Relaxed structures: Ti2Ta2Se7Te

Biaxial strain was applied to Ti2Ta2Se7Te in the (001) plane. Positive strain is tensile. Indices refer to the conventional cell of the ordered crystal (Pm). On the hexagonal axes of the simpler crystal in which Se and Te aren't told apart, (001) is of the type {0001}. The atoms and the rest of the lattice relaxed, so that the only stress is the imposed one.

Ti2Ta2Se7Te (Pm), -1% biaxial strain in the (001) plane, relaxed in r2SCAN+D3(BJ) (VASP):
{"group": "Pm", "cell": {"a": 6.066, "b": 3.492, "c": 12.647, "beta": 90.07}, "sites": [["Se", "1a", 0.3342, 0, 0.6335], ["Se", "1a", 0.6651, 0, 0.8688], ["Se", "1a", 0.6684, 0, 0.3758], ["Se", "1b", 0.1657, 0.5, 0.377], ["Se", "1b", 0.1679, 0.5, 0.8722], ["Se", "1b", 0.8331, 0.5, 0.6342], ["Se", "1b", 0.8339, 0.5, 0.1141], ["Ta", "1a", 0.0005, 0, 0.5061], ["Ta", "1b", 0.5003, 0.5, 0.5042], ["Te", "1a", 0.332, 0, 0.1352], ["Ti", "1a", 0.9931, 0, 0.9901], ["Ti", "1b", 0.5057, 0.5, 0.9888]]}

Ti2Ta2Se7Te (Pm), -1% biaxial strain in the (001) plane, relaxed in rev-vdW-DF2 (VASP):
{"group": "Pm", "cell": {"a": 6.038, "b": 3.477, "c": 12.625, "beta": 90.11}, "sites": [["Se", "1a", 0.3343, 0, 0.6362], ["Se", "1a", 0.6652, 0, 0.8664], ["Se", "1a", 0.6682, 0, 0.373], ["Se", "1b", 0.1651, 0.5, 0.3744], ["Se", "1b", 0.1682, 0.5, 0.8698], ["Se", "1b", 0.833, 0.5, 0.637], ["Se", "1b", 0.8343, 0.5, 0.1168], ["Ta", "1a", 0.0004, 0, 0.5061], ["Ta", "1b", 0.5002, 0.5, 0.504], ["Te", "1a", 0.3322, 0, 0.1374], ["Ti", "1a", 0.9928, 0, 0.9901], ["Ti", "1b", 0.5059, 0.5, 0.9887]]}

Ti2Ta2Se7Te (Pm), -2% biaxial strain in the (001) plane, relaxed in r2SCAN+D3(BJ) (VASP):
{"group": "Pm", "cell": {"a": 6.005, "b": 3.457, "c": 12.718, "beta": 90.07}, "sites": [["Se", "1a", 0.3343, 0, 0.634], ["Se", "1a", 0.6652, 0, 0.8683], ["Se", "1a", 0.6685, 0, 0.3755], ["Se", "1b", 0.1657, 0.5, 0.3768], ["Se", "1b", 0.1679, 0.5, 0.8715], ["Se", "1b", 0.8331, 0.5, 0.6347], ["Se", "1b", 0.8338, 0.5, 0.1144], ["Ta", "1a", 0.0005, 0, 0.5062], ["Ta", "1b", 0.5004, 0.5, 0.5043], ["Te", "1a", 0.3319, 0, 0.1355], ["Ti", "1a", 0.9933, 0, 0.99], ["Ti", "1b", 0.5053, 0.5, 0.9887]]}

Ti2Ta2Se7Te (Pm), -2% biaxial strain in the (001) plane, relaxed in rev-vdW-DF2 (VASP):
{"group": "Pm", "cell": {"a": 5.977, "b": 3.442, "c": 12.721, "beta": 90.09}, "sites": [["Se", "1a", 0.3343, 0, 0.6367], ["Se", "1a", 0.6652, 0, 0.8659], ["Se", "1a", 0.6684, 0, 0.3728], ["Se", "1b", 0.1652, 0.5, 0.3744], ["Se", "1b", 0.1682, 0.5, 0.8692], ["Se", "1b", 0.833, 0.5, 0.6375], ["Se", "1b", 0.8342, 0.5, 0.1168], ["Ta", "1a", 0.0003, 0, 0.5064], ["Ta", "1b", 0.5003, 0.5, 0.5043], ["Te", "1a", 0.3321, 0, 0.1377], ["Ti", "1a", 0.9931, 0, 0.9899], ["Ti", "1b", 0.5057, 0.5, 0.9885]]}

Ti2Ta2Se7Te (Pm), -3% biaxial strain in the (001) plane, relaxed in r2SCAN+D3(BJ) (VASP):
{"group": "Pm", "cell": {"a": 5.943, "b": 3.421, "c": 12.795, "beta": 90.07}, "sites": [["Se", "1a", 0.3343, 0, 0.6345], ["Se", "1a", 0.6654, 0, 0.8678], ["Se", "1a", 0.6684, 0, 0.3752], ["Se", "1b", 0.1655, 0.5, 0.3766], ["Se", "1b", 0.168, 0.5, 0.8707], ["Se", "1b", 0.8331, 0.5, 0.6353], ["Se", "1b", 0.8339, 0.5, 0.1146], ["Ta", "1a", 0.0004, 0, 0.5064], ["Ta", "1b", 0.5004, 0.5, 0.5045], ["Te", "1a", 0.3319, 0, 0.1359], ["Ti", "1a", 0.9937, 0, 0.9899], ["Ti", "1b", 0.5051, 0.5, 0.9886]]}

Ti2Ta2Se7Te (Pm), -3% biaxial strain in the (001) plane, relaxed in rev-vdW-DF2 (VASP):
{"group": "Pm", "cell": {"a": 5.916, "b": 3.407, "c": 12.82, "beta": 90.06}, "sites": [["Se", "1a", 0.3342, 0, 0.6372], ["Se", "1a", 0.6651, 0, 0.8653], ["Se", "1a", 0.6685, 0, 0.3728], ["Se", "1b", 0.1651, 0.5, 0.3744], ["Se", "1b", 0.1681, 0.5, 0.8684], ["Se", "1b", 0.8329, 0.5, 0.638], ["Se", "1b", 0.8342, 0.5, 0.1168], ["Ta", "1a", 0.0001, 0, 0.5067], ["Ta", "1b", 0.5004, 0.5, 0.5046], ["Te", "1a", 0.3322, 0, 0.138], ["Ti", "1a", 0.9935, 0, 0.9897], ["Ti", "1b", 0.5056, 0.5, 0.9882]]}

Ti2Ta2Se7Te (Pm), -3% biaxial strain in the (001) plane, other dimensions held, relaxed in r2SCAN+D3(BJ) (VASP):
{"group": "Pm", "cell": {"a": 5.943, "b": 3.421, "c": 12.58, "beta": 90.06}, "sites": [["Se", "1a", 0.3344, 0, 0.6361], ["Se", "1a", 0.6654, 0, 0.8664], ["Se", "1a", 0.6687, 0, 0.3728], ["Se", "1b", 0.1653, 0.5, 0.3744], ["Se", "1b", 0.168, 0.5, 0.8694], ["Se", "1b", 0.833, 0.5, 0.6369], ["Se", "1b", 0.8339, 0.5, 0.117], ["Ta", "1a", 0.0004, 0, 0.5061], ["Ta", "1b", 0.5005, 0.5, 0.5039], ["Te", "1a", 0.3319, 0, 0.1379], ["Ti", "1a", 0.9935, 0, 0.9902], ["Ti", "1b", 0.5051, 0.5, 0.9889]]}

Ti2Ta2Se7Te (Pm), -3% biaxial strain in the (001) plane, other dimensions held, relaxed in rev-vdW-DF2 (VASP):
{"group": "Pm", "cell": {"a": 5.916, "b": 3.407, "c": 12.544, "beta": 90.1}, "sites": [["Se", "1a", 0.3345, 0, 0.6391], ["Se", "1a", 0.6652, 0, 0.8637], ["Se", "1a", 0.6687, 0, 0.3695], ["Se", "1b", 0.1646, 0.5, 0.3714], ["Se", "1b", 0.168, 0.5, 0.8668], ["Se", "1b", 0.8329, 0.5, 0.6401], ["Se", "1b", 0.8344, 0.5, 0.1199], ["Ta", "1a", 0.0001, 0, 0.5062], ["Ta", "1b", 0.5004, 0.5, 0.5037], ["Te", "1a", 0.3323, 0, 0.1405], ["Ti", "1a", 0.9932, 0, 0.9903], ["Ti", "1b", 0.5057, 0.5, 0.9889]]}
